Relaxed structures from a DFT study of interstitial Al in SrTiO3 (Pm-3m)

They can include metastable forms and reference structures, such as a clean host or a free molecule. Learned potentials proposed many of the starting structures, and made any amorphous part.

A periodic cell (AlO36Sr12Ti12, charge +3), relaxed in r2SCAN:
61
Lattice="3.9067 7.8133 3.9067 3.9067 3.9067 -7.8133 -3.9067 7.8133 -3.9067" pbc="T T T"
Ti 1.973 9.692 -9.701
Ti 1.961 13.734 -9.709
O 1.916 9.824 -7.851
Sr -0.009 11.727 -7.888
Sr -0.019 7.796 -7.764
Sr 3.876 7.751 -7.8
O 1.962 13.627 -7.843
Sr 3.894 15.662 -7.806
O 3.903 9.638 -5.961
Ti 1.937 5.851 -5.869
O 3.902 5.928 -5.875
O 1.892 7.823 -5.895
Ti -1.989 9.835 -5.947
Ti 1.947 9.809 -5.876
O 0.011 9.872 -5.858
O 5.673 11.724 -5.87
O 0.001 13.498 -5.881
Ti 1.948 13.663 -5.872
Ti 5.803 13.683 -5.903
O 3.871 13.841 -5.854
O 1.774 15.607 -5.895
O 3.857 17.463 -5.885
O 1.978 3.893 -5.846
O 2.093 11.732 -5.846
O -1.841 7.81 -5.684
Sr 7.223 11.694 -3.961
Sr 0.008 3.954 -3.935
O 1.973 5.827 -3.907
O -1.97 6.032 -3.914
Al -1.968 7.807 -3.917
Sr 0.559 7.828 -3.867
Sr 3.953 7.817 -3.934
O -1.977 9.581 -3.922
O 5.752 9.728 -3.92
O 2.029 9.793 -3.915
Sr -0.015 11.668 -3.935
Sr 3.832 11.698 -3.906
O 1.911 13.712 -3.896
O 5.809 13.698 -3.925
O 1.956 17.515 -3.89
O -2.098 7.803 -2.151
O -1.861 3.928 -2.021
O -0.003 5.965 -1.959
O 2.107 7.798 -1.964
O 0 9.634 -2.012
Ti 5.842 9.703 -1.957
O -1.858 11.691 -2.021
Ti 1.915 13.603 -2.034
O 3.883 13.593 -1.959
O 1.823 3.873 -1.903
Ti 1.998 5.84 -1.932
Ti 1.986 9.775 -1.907
O 3.873 9.888 -1.872
O 1.824 11.738 -1.907
O -0.034 13.797 -1.919
O 1.987 5.872 -0.018
Sr -0.001 7.807 -0.022
Sr 3.882 7.812 -0.003
O 1.877 9.748 -0.003
Ti 1.893 5.842 1.886
O 3.87 9.646 1.935

A periodic cell (AlO78Sr26Ti26, charge +3), relaxed in r2SCAN:
131
Lattice="11.72 3.9067 0 0 11.72 -3.9067 3.9067 0 11.72" pbc="T T T"
O 1.845 11.722 -2.139
O 2.035 7.836 -2.018
Ti 9.78 9.755 -1.95
O 3.909 9.87 -1.961
O 11.705 13.605 -1.973
O 5.755 7.816 -1.942
Ti 1.974 9.696 -1.874
Ti 5.907 9.734 -1.928
O 7.825 9.651 -1.936
O 11.727 9.853 -1.944
O 5.984 11.714 -1.938
O 9.679 11.71 -1.949
Ti 9.753 13.639 -1.912
O 7.808 13.742 -1.882
O 1.939 1.773 -0.002
Sr 3.933 3.91 0.004
Sr 7.719 3.917 0.015
Sr 11.112 3.901 -0.019
O 1.967 5.902 -0.017
O 5.855 5.866 0.008
O 9.704 5.881 0.002
Sr 3.934 7.796 0.025
Sr 7.819 7.799 0.019
Sr 11.685 7.806 0.012
O 1.944 9.83 -0.023
O 5.874 9.755 0.008
O 9.763 9.761 0.003
Sr 3.937 11.724 -0.004
Sr 7.821 11.712 0.008
Sr 11.691 11.705 0.022
O 9.782 13.659 0.011
O 3.916 1.864 1.918
O 2.019 3.892 1.878
Ti 1.947 5.907 1.938
O 1.899 7.826 1.925
O 3.904 9.715 1.933
O 11.725 9.704 1.938
Ti 5.858 9.774 1.93
Ti 9.76 9.772 1.946
O 5.8 11.72 1.94
O 7.807 13.621 1.948
Ti 1.96 2.041 2.029
Ti 5.895 1.989 1.989
O 5.801 3.913 1.971
O 9.765 3.913 1.985
O 7.793 5.832 1.977
O 3.903 5.913 1.958
Ti 5.853 5.88 1.97
Ti 9.739 5.893 1.993
O 11.709 5.927 1.958
O 5.895 7.827 1.989
O 9.699 7.821 1.96
Ti 1.951 9.792 1.977
O 7.805 9.822 1.978
O 2.013 11.724 1.966
O 9.82 11.719 1.964
Ti 9.767 13.675 1.953
O 11.726 13.731 1.958
O 1.975 1.898 3.882
O 5.83 1.964 3.919
Sr 3.924 3.934 3.921
Sr 7.829 3.92 3.91
Sr 11.692 3.912 3.893
O 1.961 5.852 3.881
O 5.852 5.872 3.932
O 9.749 5.874 3.914
Sr 3.889 7.79 3.891
Sr 7.828 7.798 3.899
Sr 11.705 7.832 3.913
O 5.839 9.826 3.93
O 9.784 9.758 3.899
Sr 3.879 11.721 3.91
Sr 7.843 11.719 3.918
Sr 11.705 11.711 3.902
O 9.75 13.693 3.896
O 13.702 13.668 3.894
Ti 5.863 1.933 5.836
O 9.713 3.913 5.849
O 11.728 5.809 5.834
O 13.638 7.805 5.824
Ti 5.855 9.683 5.784
Ti 9.795 9.736 5.82
O 11.74 9.801 5.836
Ti 13.68 9.752 5.844
O 9.765 11.72 5.828
O 13.731 11.718 5.842
O 11.724 13.609 5.788
Ti 13.642 13.642 5.824
Ti 9.786 13.71 5.819
O 3.909 2.01 5.881
O 5.914 3.899 5.888
O 3.91 5.811 5.855
Ti 5.867 5.817 5.875
O 7.809 5.928 5.875
Ti 9.774 5.857 5.866
Ti 13.676 5.858 5.882
O 5.794 7.833 5.934
O 9.834 7.811 5.853
O 7.824 9.705 5.856
O 3.896 9.86 5.894
O 5.968 11.722 6.044
O 5.868 1.896 7.836
Sr 3.881 3.928 7.788
Sr 7.845 3.926 7.791
Sr 11.714 3.92 7.806
O 5.846 5.822 7.83
O 9.77 5.871 7.81
O 13.658 5.876 7.804
Sr 3.883 7.815 7.809
Sr 7.851 7.823 7.801
Sr 11.717 7.83 7.795
O 9.829 9.75 7.812
O 13.678 9.766 7.805
O 5.869 9.95 7.814
Al 5.859 11.722 7.813
Sr 8.421 11.729 7.834
Sr 11.816 11.714 7.798
O 9.853 13.693 7.811
O 13.586 13.658 7.815
Ti 5.847 2.03 9.687
Ti 13.634 5.896 9.74
O 11.707 5.979 9.749
O 3.9 1.854 9.773
O 7.824 2.027 9.786
O 5.776 3.889 9.831
O 9.852 3.921 9.763
O 13.548 3.916 9.752
O 7.806 5.779 9.757
Ti 5.862 5.862 9.767
Ti 9.759 5.875 9.763
O 13.777 7.816 9.756

A periodic cell (AlO36Sr12Ti12, charge +3), relaxed in r2SCAN:
61
Lattice="3.9067 7.8133 3.9067 3.9067 3.9067 -7.8133 -3.9067 7.8133 -3.9067" pbc="T T T"
Ti 1.786 9.665 -9.913
O 0.014 9.944 -9.621
O 2.505 9.932 -7.946
Sr 3.822 15.669 -7.854
O 1.998 5.862 -7.79
Sr 0.114 11.716 -7.833
O 1.911 13.721 -7.761
Sr 3.893 12.2 -7.23
O 0.074 9.656 -6.08
O 4.003 5.62 -5.943
Ti 1.998 5.874 -5.883
O 2.126 7.823 -5.934
O 5.708 7.852 -5.923
Ti -1.868 9.717 -5.907
Ti 5.82 9.779 -5.869
O 2.046 15.691 -5.856
O 0.018 5.942 -5.8
Ti 2.031 9.812 -5.838
O 1.836 11.769 -5.822
Ti 1.916 13.813 -5.79
O 5.711 15.659 -5.808
O 3.888 13.755 -5.67
O 3.899 9.96 -5.626
Sr 0.022 7.812 -4.077
Sr 3.959 7.858 -3.966
O 2.212 5.928 -3.936
O -1.808 9.734 -3.917
O 1.821 9.7 -3.909
O 5.961 9.78 -3.918
Sr 0.058 11.683 -3.89
O 1.963 13.73 -3.878
Sr 3.895 15.589 -3.896
Sr 3.895 11.768 -3.818
O 0.035 5.525 -2.404
O -0.088 13.627 -2.158
Ti 2.109 5.714 -2.097
O 3.835 9.608 -2.017
Ti -1.901 9.744 -1.984
Ti 5.779 9.807 -1.954
O 2.03 11.739 -1.984
O 5.729 11.721 -1.957
Ti 1.931 13.645 -1.998
O 1.878 15.645 -1.956
O 0.034 2.106 -1.907
O 2.232 3.908 -1.932
O -1.403 7.756 -1.88
Ti 1.844 9.722 -1.935
O -0.015 10.058 -1.86
O 3.873 6.119 -1.774
O 1.382 7.783 -1.845
Al 0.002 6.702 -1.194
O 1.398 6.007 -0.128
Sr 3.873 11.618 -0.13
Sr 0.05 3.817 0.012
O 1.96 9.819 0.033
O 5.761 9.784 -0.009
O 1.706 13.702 -0.041
Sr 3.87 7.88 0.064
O 2.029 7.881 1.962
Ti 2.059 9.825 2.018
Sr 3.866 7.821 3.836

A periodic cell (AlO36Sr12Ti12, charge +3), relaxed in r2SCAN:
61
Lattice="3.9067 7.8133 3.9067 3.9067 3.9067 -7.8133 -3.9067 7.8133 -3.9067" pbc="T T T"
O -0.051 9.858 -9.624
Ti 2.08 13.796 -9.624
Sr -0.003 11.721 -7.878
Sr 3.872 7.734 -7.821
O 2.095 9.851 -7.837
Sr 3.923 11.766 -7.779
O 1.734 13.661 -7.804
Sr 3.917 15.753 -7.725
O 4.328 5.221 -6.458
O 0.053 9.597 -6.06
Ti 5.704 9.726 -5.953
Ti 1.791 5.84 -5.883
O 2.171 7.782 -5.861
O 5.602 7.781 -5.889
Ti -1.935 9.817 -5.89
Ti 1.924 9.785 -5.893
O 3.85 13.691 -5.944
O 1.963 15.634 -5.852
O 5.771 15.682 -5.89
O 3.858 9.885 -5.785
O 1.853 11.753 -5.789
Ti 1.913 13.688 -5.831
O -0.011 6.035 -5.672
O -2.204 7.905 -5.465
Sr 7.087 11.577 -4.07
Sr 3.899 15.63 -3.968
O 2.193 5.877 -3.935
Sr 0.436 7.806 -3.929
O -1.472 9.721 -3.903
O 5.774 9.668 -3.893
O 1.871 9.831 -3.864
Sr 0.003 11.738 -3.9
Sr 3.743 11.718 -3.903
O 5.687 13.669 -3.895
O -2.264 6.237 -3.784
Sr 3.918 7.892 -3.828
O 2.017 13.808 -3.798
Al -2.209 8.114 -3.603
O 0.054 5.658 -2.154
O 2.112 3.879 -1.952
Ti 1.976 5.828 -1.961
O -1.421 7.824 -2.028
O 3.861 9.759 -1.953
O -0.088 13.608 -2.012
Ti -1.858 5.841 -1.897
O 1.872 7.847 -1.899
Ti 5.852 9.721 -1.917
Ti 1.965 9.793 -1.906
O 5.725 11.73 -1.927
Ti 1.82 13.704 -1.927
O -0.024 2.065 -1.811
O 3.896 5.956 -1.775
O 2.043 11.859 -1.808
O 0.04 10.048 -1.704
O 1.793 5.799 -0.018
Sr 3.852 7.829 0.025
O 2.05 9.811 0.04
Sr 3.925 11.656 -0.005
O 5.736 9.677 0.057
O 1.873 7.824 1.832
Ti 1.914 9.803 1.901

A periodic cell (AlO36Sr12Ti12, charge +3), relaxed in r2SCAN:
61
Lattice="3.9067 7.8133 3.9067 3.9067 3.9067 -7.8133 -3.9067 7.8133 -3.9067" pbc="T T T"
Ti 1.85 13.709 -9.666
O 1.277 11.688 -9.532
Al -0.319 10.989 -9.364
O -1.421 10.233 -8.119
O 2.013 6.06 -7.862
Sr 0.018 7.876 -7.812
O 1.841 9.715 -7.819
O 1.901 13.771 -7.755
Sr 3.882 11.721 -7.749
Sr 0.118 11.97 -7.137
O 3.909 17.298 -6.196
Ti 1.969 5.911 -5.931
O 3.863 6.117 -5.85
O 3.862 9.649 -5.907
Ti 1.986 9.745 -5.857
Ti 5.84 9.752 -5.873
O 1.786 7.83 -5.769
O 2.113 11.749 -5.832
O 3.912 13.859 -5.814
Ti -1.895 9.812 -5.747
O 0.003 9.914 -5.714
O 5.766 11.724 -5.729
Ti 2.056 13.692 -5.705
O -0.018 13.679 -5.628
O 1.792 15.616 -5.603
Sr 0.108 3.921 -3.898
O 2.003 5.759 -3.876
O -1.832 6.103 -3.923
Sr 0.035 7.849 -3.93
Sr 3.775 7.773 -3.943
O 5.628 9.54 -3.92
O -2.039 9.627 -3.917
Sr 3.918 11.705 -3.89
O 1.998 9.824 -3.846
Sr 0.024 11.747 -3.769
O 2.012 13.558 -3.843
O 6.137 11.73 -2.338
O -1.761 3.945 -2.104
Ti 5.615 9.556 -2.08
O 2.05 15.674 -2.149
Ti -1.872 5.771 -2.008
O 2.043 7.827 -2.009
O -0.103 9.559 -1.962
O -1.86 11.68 -2.045
O 3.955 13.501 -1.964
Ti 1.934 5.943 -1.915
O -0.036 6.094 -1.907
Ti 1.854 9.778 -1.933
O -0.024 13.742 -1.915
Ti 2.016 13.683 -1.916
O 1.847 3.932 -1.845
O 3.87 9.89 -1.768
O 1.809 11.712 -1.824
Sr -0.022 11.651 -0.057
Sr 0.018 3.936 0.005
O 1.876 5.949 0.048
Sr 3.808 7.756 0.034
O 1.817 9.652 0.018
O 3.947 9.7 1.763
Ti 1.984 9.773 1.916
Sr 3.967 7.884 3.577

A periodic cell (AlO36Sr12Ti12, charge +3), relaxed in HSE06:
61
Lattice="3.9067 7.8133 3.9067 3.9067 3.9067 -7.8133 -3.9067 7.8133 -3.9067" pbc="T T T"
Ti 1.982 9.682 -9.69
Ti 1.961 13.741 -9.703
O 1.924 9.828 -7.855
Sr -0.022 11.727 -7.886
Sr 0 7.794 -7.765
Sr 3.861 7.751 -7.804
O 1.948 13.626 -7.847
Sr 3.886 15.669 -7.812
O 3.906 9.661 -5.954
Ti -1.993 9.844 -5.958
O 1.966 3.894 -5.853
Ti 1.937 5.851 -5.87
O 3.896 5.913 -5.88
O 1.906 7.822 -5.887
Ti 1.94 9.811 -5.87
O 0.017 9.859 -5.865
O 2.073 11.73 -5.85
O 5.697 11.723 -5.877
O 0.001 13.521 -5.871
Ti 1.949 13.663 -5.871
Ti 5.803 13.68 -5.905
O 3.869 13.812 -5.869
O 1.798 15.607 -5.889
O 3.848 17.479 -5.876
O -1.87 7.813 -5.689
Sr 7.192 11.687 -3.966
Sr 0.02 3.955 -3.937
O 1.974 5.834 -3.905
O -1.98 6.035 -3.912
Al -1.971 7.809 -3.918
Sr 0.586 7.832 -3.865
Sr 3.95 7.821 -3.927
O -1.967 9.582 -3.924
O 5.755 9.727 -3.921
O 2.022 9.796 -3.916
Sr -0.006 11.667 -3.928
Sr 3.835 11.698 -3.905
O 1.927 13.711 -3.893
O 5.807 13.689 -3.927
O 1.946 17.51 -3.886
O -2.074 7.803 -2.148
O -1.889 3.931 -2.025
O -0.001 5.94 -1.961
O 2.082 7.798 -1.956
O 0.002 9.664 -1.996
Ti 5.851 9.7 -1.965
O -1.891 11.686 -2.026
Ti 1.917 13.595 -2.039
O 3.885 13.612 -1.951
O 1.851 3.871 -1.904
Ti 2.001 5.844 -1.929
Ti 1.992 9.771 -1.897
O 3.871 9.863 -1.88
O 1.856 11.743 -1.902
O -0.037 13.765 -1.935
O 1.976 5.857 -0.019
Sr 0.011 7.808 -0.027
Sr 3.87 7.806 0.005
O 1.892 9.759 -0.001
Ti 1.889 5.846 1.876
O 3.866 9.674 1.938

A periodic cell (AlO36Sr12Ti12, charge +2, net moment 1 μB), relaxed in HSE06:
61
Lattice="3.9067 7.8133 3.9067 3.9067 3.9067 -7.8133 -3.9067 7.8133 -3.9067" pbc="T T T"
Ti 1.976 9.683 -9.693
Ti 1.961 13.741 -9.705
O 1.924 9.822 -7.859
Sr -0.016 11.729 -7.883
O 1.954 13.625 -7.856
Sr -0.009 7.793 -7.769
Sr 3.867 7.757 -7.802
Sr 3.888 15.663 -7.81
Ti -1.991 9.841 -5.955
Ti 1.938 5.854 -5.871
O 3.896 5.925 -5.877
O 1.895 7.819 -5.896
O 3.901 9.649 -5.948
Ti 1.942 9.813 -5.872
O 0.007 9.871 -5.862
O 2.082 11.728 -5.851
O 5.683 11.72 -5.878
O -0.003 13.512 -5.874
Ti 1.946 13.667 -5.87
Ti 5.801 13.679 -5.903
O 3.874 13.822 -5.864
O 1.79 15.608 -5.889
O 3.861 17.466 -5.878
O 1.977 3.89 -5.845
O -1.856 7.813 -5.688
Sr 7.187 11.691 -3.965
Sr 0.013 3.949 -3.939
O 1.975 5.829 -3.897
O -1.977 6.038 -3.912
Al -1.971 7.809 -3.918
Sr 0.594 7.829 -3.867
Sr 3.962 7.824 -3.928
O -1.97 9.58 -3.923
O 5.758 9.725 -3.933
O 2.02 9.798 -3.901
Sr -0.007 11.673 -3.93
Sr 3.823 11.698 -3.906
O 1.92 13.711 -3.885
O 5.805 13.693 -3.936
O 1.947 17.514 -3.882
O -2.086 7.804 -2.147
O -1.868 3.928 -2.022
O 0 5.955 -1.961
O 2.096 7.801 -1.954
O 0.002 9.651 -2
Ti 5.849 9.705 -1.962
O -1.874 11.688 -2.028
Ti 1.917 13.595 -2.036
O 3.883 13.598 -1.955
O 1.832 3.874 -1.905
Ti 1.998 5.843 -1.933
Ti 1.992 9.769 -1.905
O 3.878 9.874 -1.885
O 1.84 11.742 -1.901
O -0.038 13.777 -1.93
O 1.979 5.861 -0.018
Sr 0.006 7.808 -0.024
Sr 3.874 7.808 0.003
O 1.889 9.754 -0.003
Ti 1.888 5.847 1.883
O 3.867 9.661 1.938

A periodic cell (AlO36Sr12Ti12, charge +3), relaxed in DD-RSH-CAM:
61
Lattice="3.9067 7.8133 3.9067 3.9067 3.9067 -7.8133 -3.9067 7.8133 -3.9067" pbc="T T T"
Ti 1.986 9.69 -9.696
Ti 1.96 13.734 -9.706
O 1.936 9.821 -7.861
Sr -0.018 11.729 -7.884
Sr -0.002 7.792 -7.767
Sr 3.869 7.751 -7.797
O 1.936 13.63 -7.849
Sr 3.896 15.672 -7.813
Ti -1.993 9.835 -5.953
Ti 1.939 5.851 -5.87
O 3.893 5.875 -5.889
O 1.943 7.819 -5.879
O 3.905 9.704 -5.937
O 0.016 9.814 -5.875
Ti 1.935 9.812 -5.874
O 5.74 11.72 -5.884
O -0.005 13.573 -5.858
Ti 1.949 13.664 -5.872
Ti 5.811 13.684 -5.905
O 3.872 13.761 -5.881
O 1.846 15.607 -5.89
O 3.846 17.522 -5.869
O 2.024 11.73 -5.848
O -1.932 7.813 -5.681
Sr 7.19 11.688 -3.952
Sr 0.016 3.953 -3.943
O 1.982 5.845 -3.904
O -1.993 6.047 -3.913
Al -1.971 7.809 -3.918
Sr 0.587 7.832 -3.877
Sr 3.964 7.829 -3.919
O -1.951 9.572 -3.922
O 5.767 9.735 -3.916
O 2.01 9.788 -3.92
Sr -0.014 11.663 -3.928
Sr 3.823 11.69 -3.915
O 1.938 13.706 -3.892
O 5.796 13.679 -3.929
O 1.932 17.516 -3.88
O -2.017 7.805 -2.155
O -0.007 5.892 -1.967
O -0.002 9.715 -1.978
Ti 5.857 9.702 -1.96
O -1.935 11.68 -2.02
O 5.833 11.711 -1.954
Ti 1.921 13.603 -2.034
O -0.035 13.713 -1.952
O 1.897 3.866 -1.913
Ti 1.996 5.838 -1.929
O 2.039 7.8 -1.95
Ti 1.988 9.776 -1.894
O 3.87 9.82 -1.899
O 1.901 11.749 -1.908
O 3.885 13.651 -1.943
O 1.959 5.854 -0.018
Sr 0.006 7.813 -0.024
Sr 3.877 7.804 0.004
O 1.911 9.762 -0.001
Ti 1.893 5.839 1.874
O 3.871 9.723 1.947
O 1.97 11.749 1.892

A periodic cell (AlO36Sr12Ti12, charge +2, net moment 1 μB), relaxed in DD-RSH-CAM:
61
Lattice="3.9067 7.8133 3.9067 3.9067 3.9067 -7.8133 -3.9067 7.8133 -3.9067" pbc="T T T"
Ti 1.983 9.683 -9.703
Ti 1.965 13.733 -9.706
O 1.94 9.785 -7.864
Sr -0.018 11.738 -7.881
O 1.905 13.621 -7.914
Sr -0.006 7.785 -7.776
Sr 3.87 7.763 -7.793
Sr 3.892 15.669 -7.818
O 3.888 5.805 -5.943
Ti 1.945 5.856 -5.872
O 1.988 7.783 -5.876
O 0.007 9.728 -5.878
O 3.902 9.73 -5.926
Ti -1.997 9.841 -5.946
Ti 1.945 9.829 -5.88
O 1.964 11.642 -5.856
O 5.791 11.72 -5.896
Ti 1.943 13.67 -5.871
O 3.906 13.717 -5.919
Ti 5.789 13.679 -5.914
O 1.903 15.695 -5.884
O 3.859 17.605 -5.862
O -0.024 5.901 -5.798
O -0.032 13.618 -5.82
O -2.012 7.811 -5.678
Sr 0.019 3.943 -3.949
O 2.002 5.836 -3.894
O -2.022 6.049 -3.902
Al -1.974 7.807 -3.917
Sr 0.591 7.824 -3.903
Sr 3.972 7.834 -3.911
O -1.923 9.566 -3.932
O 2.004 9.771 -3.891
O 5.772 9.751 -3.941
Sr -0.009 11.671 -3.92
Sr 3.817 11.692 -3.928
Sr 7.19 11.696 -3.932
O 5.775 13.684 -3.936
O 1.965 13.714 -3.827
O -1.935 7.805 -2.155
O -0.013 5.839 -1.984
Ti 5.85 9.695 -1.956
O 0.008 9.773 -1.967
O 5.786 11.733 -1.96
Ti 1.926 13.602 -2.034
O -0.049 13.653 -1.962
O 1.947 3.87 -1.89
Ti 2.008 5.845 -1.924
O 1.986 7.799 -1.937
Ti 1.991 9.78 -1.907
O 3.873 9.79 -1.907
O 1.948 11.736 -1.885
O 1.924 5.867 -0.019
Sr 0.011 7.822 -0.023
Sr 3.875 7.799 0.008
O 1.945 9.747 -0.001
O 5.837 9.737 0.031
O 1.921 3.877 1.864
Ti 1.898 5.838 1.883
O 1.923 11.746 1.872
O 3.877 9.777 1.966

A periodic cell (AlO36Sr12Ti12, charge +2, net moment 1 μB), relaxed in HSE06:
61
Lattice="3.9067 7.8133 3.9067 3.9067 3.9067 -7.8133 -3.9067 7.8133 -3.9067" pbc="T T T"
Ti 1.984 9.683 -9.7
Ti 1.966 13.73 -9.701
O 1.94 9.796 -7.865
Sr -0.019 11.729 -7.877
O 1.903 13.626 -7.886
Sr 0 7.792 -7.776
Sr 3.868 7.762 -7.798
Sr 3.892 15.67 -7.821
O 3.891 5.801 -5.942
Ti 1.946 5.855 -5.873
O 1.994 7.788 -5.874
O 0.011 9.737 -5.875
O 3.901 9.733 -5.928
Ti -1.996 9.841 -5.948
Ti 1.945 9.833 -5.879
O 1.975 11.678 -5.857
O 5.779 11.723 -5.894
Ti 1.944 13.67 -5.871
O 3.892 13.721 -5.917
Ti 5.795 13.677 -5.91
O 1.893 15.658 -5.882
O 3.853 17.596 -5.865
O -0.028 5.907 -5.796
O -0.019 13.612 -5.823
O -2.011 7.812 -5.687
Sr 0.018 3.944 -3.944
O 2.011 5.838 -3.896
O -2.033 6.043 -3.904
Al -1.974 7.808 -3.916
Sr 0.592 7.829 -3.9
Sr 3.977 7.832 -3.913
O -1.917 9.573 -3.929
O 5.768 9.744 -3.94
O 2.009 9.779 -3.892
Sr -0.007 11.669 -3.918
Sr 3.815 11.694 -3.924
Sr 7.185 11.695 -3.936
O 1.968 13.709 -3.854
O 5.767 13.684 -3.936
O 1.929 17.54 -3.875
O -1.94 7.803 -2.146
O -0.011 5.842 -1.994
Ti 5.85 9.69 -1.956
O 0.005 9.764 -1.96
O 5.781 11.73 -1.959
Ti 1.929 13.606 -2.039
O -0.048 13.663 -1.968
O 1.945 3.871 -1.893
Ti 2.004 5.847 -1.926
O 1.998 7.797 -1.942
Ti 1.991 9.782 -1.911
O 3.873 9.788 -1.905
O 1.944 11.739 -1.889
O 1.926 5.864 -0.021
Sr 0.008 7.816 -0.031
Sr 3.877 7.801 0.013
O 1.942 9.751 0.001
O 1.923 3.875 1.867
Ti 1.899 5.835 1.888
O 1.923 11.745 1.872
O 3.877 9.773 1.972
